Computed properties of TiWCB (R3m)

TiWCB was built from TiWCN (R3m; itself made from NbN by substitution) by replacing N by B.

Method
The geometry is from PBEsol (VASP, 520 eV cutoff) under symmetry constraints. Values from the machine-learned potential PET-MAD-S 1.6 and RPBE (our DFT code) follow a separate relaxation.

Computing times, on virtual CPUs of a shared Intel Xeon (Granite Rapids) server
Method | k-points | One run
PBEsol (VASP) | 13×13×13 | not given
RPBE (our DFT code) | 13×13×13 | 18 s on 1 CPU
r2SCAN (our DFT code) | 13×13×13 | 85 s on 1 CPU
PET-MAD-S 1.6 | n/a | under 1 s on 1 CPU
One run is the wall time to compute the 4-atom cell from scratch, at fixed geometry with those k-points, plus any analysis of its bands, orbitals and charges, which differs between methods.

The density of states is a broadened average over interpolated bands, and can be 20% or more from the value at the Fermi level itself. The formation energy's elemental references include diamond-cubic C. The Fermi velocity is from interpolated bands, which at times puts it 10 to 20% too low.

Structure
Trigonal, R3m (No. 160, hexagonal axes), with a = 3.080 Å, c = 15.279 Å
C 3a (0, 0, 0.9999)
B 3a (0, 0, 0.4997)
Ti 3a (0, 0, 0.2527)
W 3a (0, 0, 0.7477)

Properties
Property | Method and value
Formation energy (eV/atom) | PBEsol gives −0.492, RPBE gives −0.459
Volume per atom (Å³) | PBEsol gives 10.46, PET-MAD-S 1.6 gives 10.67, RPBE gives 10.88
Bulk modulus (GPa) | PET-MAD-S 1.6 gives 246
Density of states at E_F (states/eV per atom) | PBEsol gives 0.37, RPBE gives 0.39
Mean Fermi velocity (10⁵ m/s) | PBEsol gives 4.5, RPBE gives 4.4

It has no band gap in PBEsol, and the states at the Fermi level are mainly W d and Ti d.

Stability
At 0 K, PET-MAD-S 1.6 finds no imaginary vibration in a supercell of 32 atoms.